Relaxed structures: InAgO2

Shear strain was applied to InAgO2 between [1-100] and [11-20]. The strain is the decrease of the right angle between them, in hundredths of a radian. Indices refer to the conventional cell of the ordered crystal (R-3m). Only the atoms relaxed in the strained cells.

InAgO2 (R-3m), relaxed in HSE06 (VASP):
{"group": "R-3m", "cell": {"a": 3.3, "c": 18.905}, "sites": [["Ag", "3b", 0, 0, 0.5], ["In", "3a", 0, 0, 0], ["O", "6c", 0, 0, 0.3898]]}

InAgO2 (R-3m), +1.12% shear strain between [1-100] and [11-20], relaxed in HSE06 (VASP):
{"group": "P-1", "cell": {"a": 3.284, "b": 3.3, "c": 6.58, "alpha": 75.57, "beta": 75.6, "gamma": 60.48}, "sites": [["Ag", "1h", 0.5, 0.5, 0.5], ["In", "1a", 0, 0, 0], ["O", "2i", 0.3898, 0.3906, 0.8306]]}

InAgO2 (R-3m), +1.12% shear strain between [1-100] and [11-20], relaxed in PBEsol (VASP):
{"group": "P-1", "cell": {"a": 3.27, "b": 3.286, "c": 6.55, "alpha": 75.57, "beta": 75.6, "gamma": 60.48}, "sites": [["Ag", "1h", 0.5, 0.5, 0.5], ["In", "1a", 0, 0, 0], ["O", "2i", 0.3906, 0.3918, 0.8283]]}

InAgO2 (R-3m), +1.12% shear strain between [1-100] and [11-20], relaxed in r2SCAN (VASP):
{"group": "P-1", "cell": {"a": 3.275, "b": 3.291, "c": 6.596, "alpha": 75.65, "beta": 75.68, "gamma": 60.48}, "sites": [["Ag", "1h", 0.5, 0.5, 0.5], ["In", "1a", 0, 0, 0], ["O", "2i", 0.3902, 0.3912, 0.8295]]}

InAgO2 (R-3m), +2.25% shear strain between [1-100] and [11-20], relaxed in HSE06 (VASP):
{"group": "P-1", "cell": {"a": 3.268, "b": 3.3, "c": 6.578, "alpha": 75.66, "beta": 75.71, "gamma": 60.97}, "sites": [["Ag", "1h", 0.5, 0.5, 0.5], ["In", "1a", 0, 0, 0], ["O", "2i", 0.3899, 0.3914, 0.8306]]}

InAgO2 (R-3m), +2.25% shear strain between [1-100] and [11-20], relaxed in PBEsol (VASP):
{"group": "P-1", "cell": {"a": 3.254, "b": 3.286, "c": 6.547, "alpha": 75.66, "beta": 75.71, "gamma": 60.97}, "sites": [["Ag", "1h", 0.5, 0.5, 0.5], ["In", "1a", 0, 0, 0], ["O", "2i", 0.3907, 0.393, 0.8283]]}

InAgO2 (R-3m), +2.25% shear strain between [1-100] and [11-20], relaxed in r2SCAN (VASP):
{"group": "P-1", "cell": {"a": 3.258, "b": 3.291, "c": 6.594, "alpha": 75.74, "beta": 75.79, "gamma": 60.97}, "sites": [["Ag", "1h", 0.5, 0.5, 0.5], ["In", "1a", 0, 0, 0], ["O", "2i", 0.3903, 0.3923, 0.8295]]}

InAgO2 (R-3m), +3.38% shear strain between [1-100] and [11-20], relaxed in HSE06 (VASP):
{"group": "P-1", "cell": {"a": 3.252, "b": 3.301, "c": 6.575, "alpha": 75.75, "beta": 75.83, "gamma": 61.46}, "sites": [["Ag", "1h", 0.5, 0.5, 0.5], ["In", "1a", 0, 0, 0], ["O", "2i", 0.3901, 0.3921, 0.8306]]}

InAgO2 (R-3m), +3.38% shear strain between [1-100] and [11-20], relaxed in PBEsol (VASP):
{"group": "P-1", "cell": {"a": 3.238, "b": 3.286, "c": 6.545, "alpha": 75.75, "beta": 75.83, "gamma": 61.46}, "sites": [["Ag", "1h", 0.5, 0.5, 0.5], ["In", "1a", 0, 0, 0], ["O", "2i", 0.3908, 0.3941, 0.8283]]}

InAgO2 (R-3m), +3.38% shear strain between [1-100] and [11-20], relaxed in r2SCAN (VASP):
{"group": "P-1", "cell": {"a": 3.242, "b": 3.291, "c": 6.591, "alpha": 75.83, "beta": 75.91, "gamma": 61.46}, "sites": [["Ag", "1h", 0.5, 0.5, 0.5], ["In", "1a", 0, 0, 0], ["O", "2i", 0.3904, 0.3933, 0.8295]]}
